Relaxed structures: Ti2AlSn

In Ti2AlSn, one Ti atom in 16 was replaced by Mo or Hf. All runs used one cell of 32 atoms, in which the atoms and the lattice relaxed.

Ti2AlSn (P4/mmm), relaxed in r2SCAN+D3(BJ):
{"group": "P4/mmm", "cell": {"a": 4.06, "c": 4.149}, "sites": [["Al", "1a", 0, 0, 0], ["Sn", "1c", 0.5, 0.5, 0], ["Ti", "2e", 0, 0.5, 0.5]]}

Ti2AlSn (P4/mmm), relaxed in HSE06:
{"group": "P4/mmm", "cell": {"a": 4.07, "c": 4.188}, "sites": [["Al", "1a", 0, 0, 0], ["Sn", "1c", 0.5, 0.5, 0], ["Ti", "2e", 0, 0.5, 0.5]]}

Ti2AlSn (P4/mmm), relaxed in HSEsol:
{"group": "P4/mmm", "cell": {"a": 4.04, "c": 4.146}, "sites": [["Al", "1a", 0, 0, 0], ["Sn", "1c", 0.5, 0.5, 0], ["Ti", "2e", 0, 0.5, 0.5]]}

Mo substituting for Ti in Ti2AlSn (P4/mmm), 1 in 16, relaxed in r2SCAN:
{"group": "Fmmm", "cell": {"a": 8.367, "b": 16.262, "c": 16.321}, "sites": [["Al", "16k", 0.25, 0.1253, 0.25], ["Al", "16o", 0.2491, 0.1237, 0.5], ["Mo", "4b", 0, 0, 0.5], ["Sn", "16j", 0.25, 0.25, 0.1248], ["Sn", "16n", 0.2488, 0, 0.1253], ["Ti", "4a", 0, 0, 0], ["Ti", "8c", 0, 0.25, 0.25], ["Ti", "8h", 0, 0.2493, 0.5], ["Ti", "8i", 0, 0, 0.2509], ["Ti", "16m", 0, 0.1235, 0.3766], ["Ti", "16m", 0, 0.1244, 0.1239]]}

Mo substituting for Ti in Ti2AlSn (P4/mmm), 1 in 16, relaxed in PBEsol:
{"group": "Fmmm", "cell": {"a": 8.302, "b": 16.161, "c": 16.224}, "sites": [["Al", "16k", 0.25, 0.1253, 0.25], ["Al", "16o", 0.2492, 0.1237, 0], ["Mo", "4a", 0, 0, 0], ["Sn", "16j", 0.25, 0.25, 0.1248], ["Sn", "16n", 0.2488, 0, 0.3748], ["Ti", "4b", 0, 0, 0.5], ["Ti", "8c", 0, 0.25, 0.25], ["Ti", "8h", 0, 0.2493, 0], ["Ti", "8i", 0, 0, 0.2491], ["Ti", "16m", 0, 0.1234, 0.1231], ["Ti", "16m", 0, 0.1243, 0.3762]]}

Mo substituting for Ti in Ti2AlSn (P4/mmm), 1 in 16, relaxed in r2SCAN+D3(BJ):
{"group": "Fmmm", "cell": {"a": 8.316, "b": 16.159, "c": 16.218}, "sites": [["Al", "16k", 0.25, 0.1253, 0.25], ["Al", "16o", 0.2492, 0.1237, 0.5], ["Mo", "4b", 0, 0, 0.5], ["Sn", "16j", 0.25, 0.25, 0.1248], ["Sn", "16n", 0.2488, 0, 0.1253], ["Ti", "4a", 0, 0, 0], ["Ti", "8c", 0, 0.25, 0.25], ["Ti", "8h", 0, 0.2493, 0.5], ["Ti", "8i", 0, 0, 0.2509], ["Ti", "16m", 0, 0.1236, 0.3765], ["Ti", "16m", 0, 0.1244, 0.1239]]}

Mo substituting for Ti in Ti2AlSn (P4/mmm), 1 in 16, relaxed in HSE06:
{"group": "Fmmm", "cell": {"a": 8.36, "b": 16.236, "c": 16.267}, "sites": [["Al", "16k", 0.25, 0.1252, 0.25], ["Al", "16o", 0.2489, 0.1236, 0], ["Mo", "4a", 0, 0, 0], ["Sn", "16j", 0.25, 0.25, 0.1247], ["Sn", "16n", 0.2492, 0, 0.3748], ["Ti", "4b", 0, 0, 0.5], ["Ti", "8c", 0, 0.25, 0.25], ["Ti", "8h", 0, 0.2493, 0], ["Ti", "8i", 0, 0, 0.2491], ["Ti", "16m", 0, 0.1237, 0.1237], ["Ti", "16m", 0, 0.1243, 0.3762]]}

Mo substituting for Ti in Ti2AlSn (P4/mmm), 1 in 16, relaxed in HSEsol:
{"group": "Fmmm", "cell": {"a": 8.284, "b": 16.113, "c": 16.144}, "sites": [["Al", "16k", 0.25, 0.1252, 0.25], ["Al", "16o", 0.2491, 0.1237, 0], ["Mo", "4a", 0, 0, 0], ["Sn", "16j", 0.25, 0.25, 0.1247], ["Sn", "16n", 0.2491, 0, 0.3748], ["Ti", "4b", 0, 0, 0.5], ["Ti", "8c", 0, 0.25, 0.25], ["Ti", "8h", 0, 0.2493, 0], ["Ti", "8i", 0, 0, 0.2491], ["Ti", "16m", 0, 0.1238, 0.1237], ["Ti", "16m", 0, 0.1243, 0.3762]]}

Hf substituting for Ti in Ti2AlSn (P4/mmm), 1 in 16, relaxed in r2SCAN:
{"group": "Fmmm", "cell": {"a": 8.374, "b": 16.373, "c": 16.431}, "sites": [["Al", "16k", 0.25, 0.1253, 0.25], ["Al", "16o", 0.2472, 0.126, 0], ["Hf", "4b", 0, 0, 0.5], ["Sn", "16j", 0.25, 0.25, 0.125], ["Sn", "16n", 0.247, 0, 0.1267], ["Ti", "4a", 0, 0, 0], ["Ti", "8c", 0, 0.25, 0.25], ["Ti", "8h", 0, 0.2492, 0.5], ["Ti", "8i", 0, 0, 0.2506], ["Ti", "16m", 0, 0.1257, 0.1257], ["Ti", "16m", 0, 0.1261, 0.3731]]}

Hf substituting for Ti in Ti2AlSn (P4/mmm), 1 in 16, relaxed in PBEsol:
{"group": "Fmmm", "cell": {"a": 8.294, "b": 16.281, "c": 16.341}, "sites": [["Al", "16k", 0.25, 0.1254, 0.25], ["Al", "16o", 0.2469, 0.126, 0], ["Hf", "4b", 0, 0, 0.5], ["Sn", "16j", 0.25, 0.25, 0.125], ["Sn", "16n", 0.2467, 0, 0.1267], ["Ti", "4a", 0, 0, 0], ["Ti", "8c", 0, 0.25, 0.25], ["Ti", "8h", 0, 0.2491, 0.5], ["Ti", "8i", 0, 0, 0.2507], ["Ti", "16m", 0, 0.1258, 0.1258], ["Ti", "16m", 0, 0.126, 0.3732]]}

Hf substituting for Ti in Ti2AlSn (P4/mmm), 1 in 16, relaxed in r2SCAN+D3(BJ):
{"group": "Fmmm", "cell": {"a": 8.324, "b": 16.263, "c": 16.322}, "sites": [["Al", "16k", 0.25, 0.1254, 0.25], ["Al", "16o", 0.2472, 0.126, 0], ["Hf", "4b", 0, 0, 0.5], ["Sn", "16j", 0.25, 0.25, 0.125], ["Sn", "16n", 0.2469, 0, 0.1267], ["Ti", "4a", 0, 0, 0], ["Ti", "8c", 0, 0.25, 0.25], ["Ti", "8h", 0, 0.2492, 0.5], ["Ti", "8i", 0, 0, 0.2506], ["Ti", "16m", 0, 0.1258, 0.1257], ["Ti", "16m", 0, 0.1261, 0.3731]]}

Hf substituting for Ti in Ti2AlSn (P4/mmm), 1 in 16, relaxed in HSE06:
{"group": "Fmmm", "cell": {"a": 8.394, "b": 16.307, "c": 16.385}, "sites": [["Al", "16k", 0.25, 0.1254, 0.25], ["Al", "16o", 0.2471, 0.1262, 0.5], ["Hf", "4a", 0, 0, 0], ["Sn", "16j", 0.25, 0.25, 0.125], ["Sn", "16n", 0.2471, 0, 0.3733], ["Ti", "4b", 0, 0, 0.5], ["Ti", "8c", 0, 0.25, 0.25], ["Ti", "8h", 0, 0.2494, 0], ["Ti", "8i", 0, 0, 0.2496], ["Ti", "16m", 0, 0.1258, 0.3743], ["Ti", "16m", 0, 0.1265, 0.1273]]}

Hf substituting for Ti in Ti2AlSn (P4/mmm), 1 in 16, relaxed in HSEsol:
{"group": "Fmmm", "cell": {"a": 8.316, "b": 16.184, "c": 16.253}, "sites": [["Al", "16k", 0.25, 0.1254, 0.25], ["Al", "16o", 0.247, 0.1262, 0.5], ["Hf", "4a", 0, 0, 0], ["Sn", "16j", 0.25, 0.25, 0.1251], ["Sn", "16n", 0.247, 0, 0.3733], ["Ti", "4b", 0, 0, 0.5], ["Ti", "8c", 0, 0.25, 0.25], ["Ti", "8h", 0, 0.2492, 0], ["Ti", "8i", 0, 0, 0.2495], ["Ti", "16m", 0, 0.1258, 0.3743], ["Ti", "16m", 0, 0.1264, 0.1272]]}
